Relaxed structures: TiSn3S8

In TiSn3S8, one S atom in 24 (site 3 of 4) was replaced by Br or Sb. All runs used one cell of 36 atoms, in which the atoms and the lattice relaxed.

Br substituting for S (site 3 of 4) in TiSn3S8 (P-3m1), 1 in 24, spin-polarized, relaxed in r2SCAN+D3(BJ) (VASP):
{"group": "P31m", "cell": {"a": 6.264, "c": 23.649}, "sites": [["Br", "1a", 0, 0, 0.3272], ["S", "1a", 0, 0, 0.0607], ["S", "1a", 0, 0, 0.5584], ["S", "1a", 0, 0, 0.8078], ["S", "2b", "1/3", "2/3", 0.061], ["S", "2b", "1/3", "2/3", 0.3164], ["S", "2b", "1/3", "2/3", 0.5585], ["S", "2b", "1/3", "2/3", 0.8078], ["S", "3c", 0, 0.3234, 0.1898], ["S", "3c", 0, 0.3333, 0.6829], ["S", "3c", 0, 0.3335, 0.936], ["S", "3c", 0, 0.3343, 0.4466], ["Sn", "3c", 0, 0.6507, 0.2512], ["Sn", "3c", 0, 0.6666, 0.9982], ["Sn", "3c", 0, 0.6667, 0.7452], ["Ti", "3c", 0, 0.6666, 0.5029]]}

Br substituting for S (site 3 of 4) in TiSn3S8 (P-3m1), 1 in 24, spin-polarized, relaxed in rev-vdW-DF2 (VASP):
{"group": "P31m", "cell": {"a": 6.295, "c": 23.434}, "sites": [["Br", "1a", 0, 0, 0.671], ["S", "1a", 0, 0, 0.1909], ["S", "1a", 0, 0, 0.4406], ["S", "1a", 0, 0, 0.9378], ["S", "2b", "1/3", "2/3", 0.1909], ["S", "2b", "1/3", "2/3", 0.4405], ["S", "2b", "1/3", "2/3", 0.6817], ["S", "2b", "1/3", "2/3", 0.9374], ["S", "3c", 0, 0.3226, 0.8119], ["S", "3c", 0, 0.3333, 0.319], ["S", "3c", 0, 0.3335, 0.0658], ["S", "3c", 0, 0.3346, 0.5536], ["Sn", "3c", 0, 0.6505, 0.7488], ["Sn", "3c", 0, 0.6666, 0.0019], ["Sn", "3c", 0, 0.6667, 0.2552], ["Ti", "3c", 0, 0.6666, 0.4967]]}

Sb substituting for S (site 3 of 4) in TiSn3S8 (P-3m1), 1 in 24, spin-polarized, relaxed in r2SCAN+D3(BJ) (VASP):
{"group": "P31m", "cell": {"a": 6.253, "c": 23.811}, "sites": [["S", "1a", 0, 0, 0.0598], ["S", "1a", 0, 0, 0.5599], ["S", "1a", 0, 0, 0.808], ["S", "2b", "1/3", "2/3", 0.0596], ["S", "2b", "1/3", "2/3", 0.3142], ["S", "2b", "1/3", "2/3", 0.5598], ["S", "2b", "1/3", "2/3", 0.808], ["S", "3c", 0, 0.3326, 0.4487], ["S", "3c", 0, 0.3332, 0.9355], ["S", "3c", 0, 0.3334, 0.6838], ["S", "3c", 0, 0.3387, 0.1866], ["Sb", "1a", 0, 0, 0.333], ["Sn", "3c", 0, 0.6655, 0.2492], ["Sn", "3c", 0, 0.6666, 0.9976], ["Sn", "3c", 0, 0.6667, 0.746], ["Ti", "3c", 0, 0.6665, 0.5046]]}

Sb substituting for S (site 3 of 4) in TiSn3S8 (P-3m1), 1 in 24, spin-polarized, relaxed in rev-vdW-DF2 (VASP):
{"group": "P31m", "cell": {"a": 6.279, "c": 23.562}, "sites": [["S", "1a", 0, 0, 0.1908], ["S", "1a", 0, 0, 0.4394], ["S", "1a", 0, 0, 0.9383], ["S", "2b", "1/3", "2/3", 0.1907], ["S", "2b", "1/3", "2/3", 0.44], ["S", "2b", "1/3", "2/3", 0.6829], ["S", "2b", "1/3", "2/3", 0.9385], ["S", "3c", 0, 0.331, 0.5527], ["S", "3c", 0, 0.3331, 0.0661], ["S", "3c", 0, 0.3334, 0.3184], ["S", "3c", 0, 0.3394, 0.8147], ["Sb", "1a", 0, 0, 0.6633], ["Sn", "3c", 0, 0.6658, 0.7503], ["Sn", "3c", 0, 0.6666, 0.0023], ["Sn", "3c", 0, 0.6667, 0.2546], ["Ti", "3c", 0, 0.6672, 0.4956]]}
